Relaxed structures: CdSe

In CdSe, a fraction x of the Cd atoms was replaced by Mg. Every composition used one cell of 12 atoms with 6 of these sites, and the atoms and the lattice relaxed.

MgCd2Se3 (Cmc21), relaxed in r2SCAN:
{"group": "Cmc2_1", "cell": {"a": 12.886, "b": 7.441, "c": 7.0}, "sites": [["Cd", "8b", 0.1655, 0.3316, 0.4999], ["Mg", "4a", 0, 0.1648, 0.9991], ["Se", "4a", 0, 0.1578, 0.6313], ["Se", "8b", 0.1626, 0.3298, 0.1197]]}

Mg2CdSe3 (Cmc21), relaxed in r2SCAN:
{"group": "Cmc2_1", "cell": {"a": 12.767, "b": 7.372, "c": 6.913}, "sites": [["Cd", "4a", 0, 0.3304, 0.4997], ["Mg", "8b", 0.1679, 0.1659, 0.9999], ["Se", "4a", 0, 0.3256, 0.8852], ["Se", "8b", 0.1709, 0.162, 0.3728]]}

Mg2CdSe3 (Cmc21), relaxed in PBEsol:
{"group": "Cmc2_1", "cell": {"a": 12.719, "b": 7.345, "c": 6.883}, "sites": [["Cd", "4a", 0, 0.3307, 0.5001], ["Mg", "8b", 0.1676, 0.1663, 0.9997], ["Se", "4a", 0, 0.3279, 0.8835], ["Se", "8b", 0.1699, 0.1629, 0.3737]]}

Mg5CdSe6 (P31m), relaxed in r2SCAN:
{"group": "P31m", "cell": {"a": 7.342, "c": 6.864}, "sites": [["Cd", "1a", 0, 0, 0.9996], ["Mg", "2b", "1/3", "2/3", 0.9994], ["Mg", "3c", 0, 0.6644, 0.5015], ["Se", "1a", 0, 0, 0.6113], ["Se", "2b", "1/3", "2/3", 0.6239], ["Se", "3c", 0, 0.6581, 0.1257]]}

Mg5CdSe6 (P31m), relaxed in PBEsol:
{"group": "P31m", "cell": {"a": 7.326, "c": 6.834}, "sites": [["Cd", "1a", 0, 0, 0.9994], ["Mg", "2b", "1/3", "2/3", 0.9998], ["Mg", "3c", 0, 0.6648, 0.5019], ["Se", "1a", 0, 0, 0.6133], ["Se", "2b", "1/3", "2/3", 0.6232], ["Se", "3c", 0, 0.6603, 0.1249]]}
